Sn2Ge2SSeTe2 (R3m)

Sn2Ge2SSeTe2 was built from Pb4SSeTe2 (R-3m; itself made from Pb2STe by substitution) by making a 2 + 2 superlattice of Pb and Sn (0001) planes, then replacing Pb by Ge.

Structure relaxed by PBEsol in the program VASP. Relaxed separately: the machine-learned potential PET-OMat-S.

Computing times, on virtual CPUs of a shared AMD EPYC server
Method | k-points | One run
PBEsol (VASP) | 11×11×11 | 3.1 min on 12 CPUs
PET-OMat-S | n/a | under 1 s on 1 CPU
One run is the wall time to compute the 8-atom cell from scratch, at fixed geometry with those k-points, plus any analysis of its bands, orbitals and charges, which differs between methods.

The formation energy's elemental references include the S8 molecule.

The crystal is trigonal (R3m). Its primitive cell in extended XYZ format, in Å:
8
Lattice="4.1487 0 0 -2.0744 3.5929 0 -2.0744 1.1976 13.6665" pbc="T T T"
S 0 2.395 6.954
Se 2.074 1.198 13.352
Te -2.074 3.593 10.114
Te 2.074 1.198 3.431
Sn 0 2.395 1.583
Sn -2.074 3.593 5.546
Ge 2.074 1.198 8.529
Ge 0 2.395 11.99

Method | Formation energy (eV/atom) | Volume per atom (Å³) | Bulk modulus (GPa)
PBEsol | −0.247 | 25.46 | n/a
PET-OMat-S | −0.238 | 27.61 | 29

At 0 K, PET-OMat-S finds no imaginary vibration in a supercell of 32 atoms.